Relaxed structures: NiAl

The outermost plane of Al on both faces of a (11-20) film of NiAl was replaced by Ga, In or Sn. The film has 12 atoms in its cell. They relaxed, at the in-plane lattice that an earlier step gave it.

A (11-20) film of NiAl, about 8 Å thick ({110} on the underlying cubic axes), relaxed in PBE:
12
Lattice="4.2091 -0.0005 0 -1.772 4.3866 0 0 0 19.8275" pbc="T T F"
Al 2.105 0 6.445
Ni -0.886 2.193 6.747
Ni 0 0 7.819
Al 1.219 2.193 7.829
Al 2.105 0 9.203
Ni -0.886 2.193 9.302
Ni 0 0 10.526
Al 1.219 2.193 10.625
Al 2.105 0 11.998
Ni -0.886 2.193 12.008
Ni 0 0 13.081
Al 1.219 2.193 13.383

A (11-20) film of NiAl, about 8 Å thick ({110} on the underlying cubic axes), with Ga for the outermost Al, relaxed in PBE:
12
Lattice="4.2091 -0.0005 0 -1.772 4.3866 0 0 0 19.9376" pbc="T T F"
Ga 2.105 0 6.447
Ni -0.886 2.193 6.799
Ni 0 0 7.909
Al 1.219 2.193 7.878
Al 2.105 0 9.258
Ni -0.886 2.193 9.341
Ni 0 0 10.597
Al 1.219 2.193 10.68
Ni -0.886 2.193 12.028
Al 2.105 0 12.06
Ni 0 0 13.139
Ga 1.219 2.193 13.491

A (11-20) film of NiAl, about 8 Å thick ({110} on the underlying cubic axes), with In for the outermost Al, relaxed in PBE:
12
Lattice="4.2091 -0.0005 0 -1.772 4.3866 0 0 0 19.9376" pbc="T T F"
In 2.105 0 6.011
Ni -0.886 2.193 6.808
Al 1.219 2.193 7.889
Ni 0 0 7.959
Al 2.105 0 9.234
Ni -0.886 2.193 9.323
Ni 0 0 10.614
Al 1.219 2.193 10.703
Al 2.105 0 12.048
Ni -0.886 2.193 11.978
Ni 0 0 13.13
In 1.219 2.193 13.926

A (11-20) film of NiAl, about 8 Å thick ({110} on the underlying cubic axes), with Sn for the outermost Al, relaxed in PBE:
12
Lattice="4.2091 -0.0005 0 -1.772 4.3866 0 0 0 19.9376" pbc="T T F"
Sn 2.105 0 6.09
Ni -0.886 2.193 6.773
Al 1.219 2.193 7.874
Ni 0 0 7.976
Al 2.105 0 9.236
Ni -0.886 2.193 9.309
Ni 0 0 10.628
Al 1.219 2.193 10.701
Ni -0.886 2.193 11.962
Al 2.105 0 12.064
Ni 0 0 13.164
Sn 1.219 2.193 13.847
